Relaxed structures: Sc4In3N7

Hydrostatic pressure was applied to Sc4In3N7. The atoms and the lattice relaxed at each pressure.

Sc4In3N7 (I4/mmm), relaxed in r2SCAN (VASP):
{"group": "I4/mmm", "cell": {"a": 3.235, "c": 32.126}, "sites": [["In", "2a", 0, 0, 0], ["In", "4e", 0, 0, 0.2866], ["N", "2b", 0, 0, 0.5], ["N", "4e", 0, 0, 0.073], ["N", "4e", 0, 0, 0.2133], ["N", "4e", 0, 0, 0.3596], ["Sc", "4e", 0, 0, 0.1417], ["Sc", "4e", 0, 0, 0.4284]]}

Sc4In3N7 (I4/mmm), relaxed in PBEsol (VASP):
{"group": "I4/mmm", "cell": {"a": 3.216, "c": 31.972}, "sites": [["In", "2a", 0, 0, 0], ["In", "4e", 0, 0, 0.2867], ["N", "2b", 0, 0, 0.5], ["N", "4e", 0, 0, 0.0732], ["N", "4e", 0, 0, 0.2132], ["N", "4e", 0, 0, 0.3599], ["Sc", "4e", 0, 0, 0.1416], ["Sc", "4e", 0, 0, 0.4283]]}

Sc4In3N7 (I4/mmm), relaxed in WC (Quantum ESPRESSO):
{"group": "I4/mmm", "cell": {"a": 3.215, "c": 31.977}, "sites": [["In", "2a", 0, 0, 0], ["In", "4e", 0, 0, 0.2867], ["N", "2b", 0, 0, 0.5], ["N", "4e", 0, 0, 0.0732], ["N", "4e", 0, 0, 0.2132], ["N", "4e", 0, 0, 0.36], ["Sc", "4e", 0, 0, 0.1415], ["Sc", "4e", 0, 0, 0.4283]]}

Sc4In3N7 (I4/mmm), relaxed in mBEEF (VASP):
{"group": "I4/mmm", "cell": {"a": 3.237, "c": 32.127}, "sites": [["In", "2a", 0, 0, 0], ["In", "4e", 0, 0, 0.2864], ["N", "2b", 0, 0, 0.5], ["N", "4e", 0, 0, 0.0728], ["N", "4e", 0, 0, 0.2135], ["N", "4e", 0, 0, 0.3594], ["Sc", "4e", 0, 0, 0.142], ["Sc", "4e", 0, 0, 0.4286]]}

Sc4In3N7 (I4/mmm), at 3 GPa, relaxed in r2SCAN (VASP):
{"group": "I4/mmm", "cell": {"a": 3.22, "c": 31.97}, "sites": [["In", "2a", 0, 0, 0], ["In", "4e", 0, 0, 0.2866], ["N", "2b", 0, 0, 0.5], ["N", "4e", 0, 0, 0.0729], ["N", "4e", 0, 0, 0.2134], ["N", "4e", 0, 0, 0.3596], ["Sc", "4e", 0, 0, 0.1418], ["Sc", "4e", 0, 0, 0.4284]]}

Sc4In3N7 (I4/mmm), at 3 GPa, relaxed in PBEsol (VASP):
{"group": "I4/mmm", "cell": {"a": 3.201, "c": 31.811}, "sites": [["In", "2a", 0, 0, 0], ["In", "4e", 0, 0, 0.2867], ["N", "2b", 0, 0, 0.5], ["N", "4e", 0, 0, 0.0732], ["N", "4e", 0, 0, 0.2132], ["N", "4e", 0, 0, 0.3599], ["Sc", "4e", 0, 0, 0.1416], ["Sc", "4e", 0, 0, 0.4284]]}

Sc4In3N7 (I4/mmm), at 3 GPa, relaxed in mBEEF (VASP):
{"group": "I4/mmm", "cell": {"a": 3.221, "c": 31.995}, "sites": [["In", "2a", 0, 0, 0], ["In", "4e", 0, 0, 0.2864], ["N", "2b", 0, 0, 0.5], ["N", "4e", 0, 0, 0.0729], ["N", "4e", 0, 0, 0.2135], ["N", "4e", 0, 0, 0.3592], ["Sc", "4e", 0, 0, 0.142], ["Sc", "4e", 0, 0, 0.4284]]}

Sc4In3N7 (I4/mmm), at 6 GPa, relaxed in r2SCAN (VASP):
{"group": "I4/mmm", "cell": {"a": 3.205, "c": 31.82}, "sites": [["In", "2a", 0, 0, 0], ["In", "4e", 0, 0, 0.2866], ["N", "2b", 0, 0, 0.5], ["N", "4e", 0, 0, 0.0729], ["N", "4e", 0, 0, 0.2134], ["N", "4e", 0, 0, 0.3596], ["Sc", "4e", 0, 0, 0.1418], ["Sc", "4e", 0, 0, 0.4285]]}

Sc4In3N7 (I4/mmm), at 6 GPa, relaxed in PBEsol (VASP):
{"group": "I4/mmm", "cell": {"a": 3.186, "c": 31.658}, "sites": [["In", "2a", 0, 0, 0], ["In", "4e", 0, 0, 0.2867], ["N", "2b", 0, 0, 0.5], ["N", "4e", 0, 0, 0.0732], ["N", "4e", 0, 0, 0.2133], ["N", "4e", 0, 0, 0.3599], ["Sc", "4e", 0, 0, 0.1417], ["Sc", "4e", 0, 0, 0.4284]]}

Sc4In3N7 (I4/mmm), at 6 GPa, relaxed in mBEEF (VASP):
{"group": "I4/mmm", "cell": {"a": 3.206, "c": 31.838}, "sites": [["In", "2a", 0, 0, 0], ["In", "4e", 0, 0, 0.2864], ["N", "2b", 0, 0, 0.5], ["N", "4e", 0, 0, 0.0728], ["N", "4e", 0, 0, 0.2135], ["N", "4e", 0, 0, 0.3592], ["Sc", "4e", 0, 0, 0.1421], ["Sc", "4e", 0, 0, 0.4284]]}

Sc4In3N7 (I4/mmm), at 12 GPa, relaxed in r2SCAN (VASP):
{"group": "I4/mmm", "cell": {"a": 3.179, "c": 31.547}, "sites": [["In", "2a", 0, 0, 0], ["In", "4e", 0, 0, 0.2866], ["N", "2b", 0, 0, 0.5], ["N", "4e", 0, 0, 0.0729], ["N", "4e", 0, 0, 0.2134], ["N", "4e", 0, 0, 0.3595], ["Sc", "4e", 0, 0, 0.1419], ["Sc", "4e", 0, 0, 0.4285]]}

Sc4In3N7 (I4/mmm), at 12 GPa, relaxed in PBEsol (VASP):
{"group": "I4/mmm", "cell": {"a": 3.16, "c": 31.381}, "sites": [["In", "2a", 0, 0, 0], ["In", "4e", 0, 0, 0.2868], ["N", "2b", 0, 0, 0.5], ["N", "4e", 0, 0, 0.0731], ["N", "4e", 0, 0, 0.2133], ["N", "4e", 0, 0, 0.3598], ["Sc", "4e", 0, 0, 0.1418], ["Sc", "4e", 0, 0, 0.4285]]}

Sc4In3N7 (I4/mmm), at 12 GPa, relaxed in WC (Quantum ESPRESSO):
{"group": "I4/mmm", "cell": {"a": 3.159, "c": 31.381}, "sites": [["In", "2a", 0, 0, 0], ["In", "4e", 0, 0, 0.2868], ["N", "2b", 0, 0, 0.5], ["N", "4e", 0, 0, 0.0732], ["N", "4e", 0, 0, 0.2133], ["N", "4e", 0, 0, 0.3598], ["Sc", "4e", 0, 0, 0.1418], ["Sc", "4e", 0, 0, 0.4285]]}

Sc4In3N7 (I4/mmm), at 12 GPa, relaxed in mBEEF (VASP):
{"group": "I4/mmm", "cell": {"a": 3.18, "c": 31.549}, "sites": [["In", "2a", 0, 0, 0], ["In", "4e", 0, 0, 0.2865], ["N", "2b", 0, 0, 0.5], ["N", "4e", 0, 0, 0.0728], ["N", "4e", 0, 0, 0.2136], ["N", "4e", 0, 0, 0.3592], ["Sc", "4e", 0, 0, 0.1421], ["Sc", "4e", 0, 0, 0.4286]]}
